Computed properties of Ti4FeS4 (I4/m)

This crystal was built from Ti5S4 (I4/m) by replacing 20% of the Ti by Fe in an ordered pattern.

Our DFT code relaxed the cell in r2SCAN, with our DFT code's soft PAW datasets, plane waves to 500 eV, Gaussian smearing of 0.1 eV. A copy was also relaxed with the hybrid HSE06 (our DFT code), PBEsol (our DFT code) and the machine-learned potential PET-OMat-S.

Computing times, on virtual CPUs of a shared AMD EPYC server
Method | k-points | One run
r2SCAN (our DFT code) | 9×9×9 | 2.4 min on 1 CPU
PBEsol (our DFT code) | 9×9×9 | 93 s on 1 CPU
r2SCAN (our DFT code, second run) | 9×9×9 | 96 s on 1 CPU
HSE06 (our DFT code) | 9×9×9 | 75 s on 16 CPUs
HSE06 (VASP) | 5×5×5 | not given
PET-OMat-S | n/a | under 1 s on 1 CPU
PBEsol+DMFT (w2dynamics) | 12×12×12 | not given
One run is the wall time to compute the 9-atom cell from scratch, at fixed geometry with those k-points, plus any analysis of its bands, orbitals and charges, which differs between methods. DMFT's k-points and times are for primitive cells, which can have fewer atoms, and one run covers its bands and all the iterations of its loop.

r2SCAN tends to overstate a metal's moments. The formation energy's elemental references include the S8 molecule. HSE06 tends to make a metal's bands too wide and its moments too large, so a GGA is often nearer to measurement. The density of states is a broadened average over interpolated bands, and can be 20% or more from the value at the Fermi level itself. Bulk Ti4FeS4 was computed with parallel spins. At its relaxed geometry under PBEsol, the lower of two antiparallel starts ends within 15 meV per magnetic atom, so the true order is left open.

Property | r2SCAN | HSE06 | PBEsol | PET-OMat-S
Formation energy (eV/atom) | −1.376 | −1.323 | −1.351 | −1.215
Spin moment per atom (μB) | 0.21 | 0.20 | 0.22 | n/a
Volume per atom (Å³) | 15.72 | 15.45 | 15.12 | 15.89
Bulk modulus (GPa) | n/a | n/a | 117 | 109
Density of states within 0.4 eV of E_F (states/eV per atom) | 0.49 | 0.33 | 0.53 | n/a
Shear modulus (GPa) | n/a | n/a | 67 | 63
Debye temperature from elasticity (K) | n/a | n/a | 511 | 501

It has no band gap in r2SCAN, and the states at the Fermi level are mainly Ti d. It has none in HSE06 either. Dynamical mean-field theory (PBEsol+DMFT in w2dynamics; U = 6.6 eV and J = 0.82 eV on Fe d; U = 3.7 eV and J = 0.57 eV on Ti d; a static U of 3 eV on S p) describes the paramagnet at 600 K. Such results depend on U and J, and some true Mott insulators stay metals. The paramagnet is a metal whose carriers scatter off the localised d electrons of Fe, so no mass enhancement is given. It has unscreened d moments of up to 2.0 μB.

At 0 K, r2SCAN finds no imaginary vibration at the zone centre. Its r2SCAN energy of mixing from Ti5S4 and Fe5S4 in the I4/m structure is −140 meV/atom.

The crystal is tetragonal, I4/m (No. 87), with a = 9.212 Å, c = 3.334 Å. Its sites are S 8h (0.066, 0.268, 0); Fe 2a (0, 0, 0); Ti 8h (0.304, 0.382, 0).